Computed properties of Pb5S2Te3 (I4/mmm)

This crystal was derived from Pb5S2Se3 (I4/mmm; itself made from PbSe by substitution) by replacing Se by Te.

PBEsol: plane-wave DFT (VASP), gave the structure
HSEsol: hybrid DFT (VASP), at the PBEsol geometry
PET-MAD-S 1.6: machine-learned potential, relaxed for itself

Computing times, on virtual CPUs of a shared server
Method | k-points | One run
PBEsol (VASP) | 5×5×5 | 3.5 min on 2 CPUs
HSEsol (VASP) | 3×3×3 | 9.7 min on 2 CPUs
PET-MAD-S 1.6 | n/a | under 1 s on 1 CPU
One run is the wall time to compute the 10-atom cell from scratch, at fixed geometry with those k-points, plus any analysis of its bands, orbitals and charges, which differs between methods.

Spin-orbit coupling is left out of the properties listed below, though the crystal holds Pb and Te. The formation energy's elemental references include the S8 molecule.

Property | PBEsol | HSEsol | PET-MAD-S 1.6
Band gap (eV) | 0.26 | 0.57 | n/a
Formation energy (eV/atom) | −0.394 | n/a | −0.548
Volume per atom (Å³) | 30.53 | n/a | 31.91

The PBEsol gap is so narrow that the bands may be crossed or inverted.

At 0 K, PET-MAD-S 1.6 finds it unstable, with imaginary vibration at the zone centre (down to 84i cm⁻¹).

The crystal is tetragonal (I4/mmm). Its primitive cell in POSCAR format:
Pb5S2Te3
1.0
0 4.4359 0
-4.4359 0 0
-2.2179 -2.2179 15.5136
S Te Pb
2 3 5
Direct
0.7019 0.2981 0.4038
0.2981 0.7019 0.5962
0.1027 0.8973 0.2054
0.5 0.5 0
0.8973 0.1027 0.7946
0.7945 0.2055 0.589
0.2055 0.7945 0.411
0.6062 0.3938 0.2124
0 0 0
0.3938 0.6062 0.7876